Relaxed structures: YMn2O6

In YMn2O6, every Mn atom was replaced by V, Ni or Zn. Each began in the structure of YMn2O6, and the atoms and the lattice relaxed within its symmetry.

YV2O6 (P-31m), spin-polarized, unstable to distortion according to a learned potential, relaxed in PBEsol (VASP):
{"group": "P-31m", "cell": {"a": 4.946, "c": 4.829}, "sites": [["O", "6k", 0, 0.3647, 0.2851], ["V", "2d", "1/3", "2/3", 0.5], ["Y", "1a", 0, 0, 0]]}

YNi2O6 (P-31m), spin-polarized, relaxed in PBEsol (VASP):
{"group": "P-31m", "cell": {"a": 4.799, "c": 4.851}, "sites": [["Ni", "2d", "1/3", "2/3", 0.5], ["O", "6k", 0, 0.3697, 0.2873], ["Y", "1a", 0, 0, 0]]}

YZn2O6 (P-31m), held on the lattice of YMn2O6, relaxed in r2SCAN (VASP):
{"group": "P-31m", "cell": {"a": 4.891, "c": 4.865}, "sites": [["O", "6k", 0, 0.3766, 0.2659], ["Y", "1a", 0, 0, 0], ["Zn", "2d", "1/3", "2/3", 0.5]]}

YZn2O6 (P-31m), held on the lattice of YMn2O6, relaxed in PBEsol (VASP):
{"group": "P-31m", "cell": {"a": 4.866, "c": 4.835}, "sites": [["O", "6k", 0, 0.3776, 0.262], ["Y", "1a", 0, 0, 0], ["Zn", "2d", "1/3", "2/3", 0.5]]}
